Computed properties of Cs2SrZnBi2 (P-4m2)

Cs2SrZnBi2 was modelled from Cs2SrMgBi2 (P-4m2) by replacing Mg by Zn.

How was it computed?
Structure relaxed by r2SCAN in our DFT code. Relaxed separately: the hybrid HSE06 (our DFT code) and PBEsol (our DFT code).

Computing times, on virtual CPUs of a shared AMD EPYC server
Method | k-points | One run
r2SCAN (our DFT code) | 7×7×4 | 68 s on 1 CPU
r2SCAN (VASP) | 7×7×4 | not given
PBEsol (our DFT code) | 7×7×4 | 45 s on 1 CPU
TASK (VASP) | 7×7×4 | not given
LAK (VASP) | 7×7×4 | not given
HSE12 (our DFT code) | 7×7×4 | 2.1 min on 6 CPUs
HSE06 (our DFT code) | 7×7×4 | 2 min on 6 CPUs
One run is the wall time to compute the 6-atom cell from scratch, at fixed geometry with those k-points, plus any analysis of its bands, orbitals and charges, which differs between methods.

A machine-learned potential finds that this structure, once disturbed, distorts and gains at least 27 meV per atom. Spin-orbit coupling is left out of the properties listed below, though the crystal holds Bi.

Where are the atoms?
The crystal is tetragonal (P-4m2). Its primitive cell in JSON:
{"lattice_angstrom": [[5.2708, 0.0, 0.0], [0.0, 5.2708, 0.0], [0.0, 0.0, 9.1856]], "species": ["Zn", "Sr", "Cs", "Cs", "Bi", "Bi"], "fractional": [[0.5, 0.5, 0.0], [0.0, 0.0, 0.0], [0.0, 0.5, 0.3526], [0.5, 0.0, 0.6474], [0.0, 0.5, 0.8024], [0.5, 0.0, 0.1976]]}

What is known of its stability?
At 0 K, r2SCAN finds a vibration that is very soft or unstable, though PBEsol finds no imaginary vibration at the zone centre.

What does the calculation predict?
Band gap (eV): r2SCAN gives 0.45, HSE06 gives 0.58, PBEsol gives 0.21
Formation energy (eV/atom): r2SCAN gives −0.596, HSE06 gives −0.547, PBEsol gives −0.468
Volume per atom (Å³): r2SCAN gives 42.53, HSE06 gives 42.82, PBEsol gives 40.53
Bulk modulus (GPa): PBEsol gives 17
Harmonic-mean electron mass (m_e): r2SCAN gives 0.100, HSE06 gives 0.095
Harmonic-mean hole mass (m_e): r2SCAN gives 0.61, HSE06 gives 0.52

In r2SCAN the gap is indirect; the valence edge is mainly Bi p. TASK in the program VASP disagrees on the band gap, giving 1.12 eV.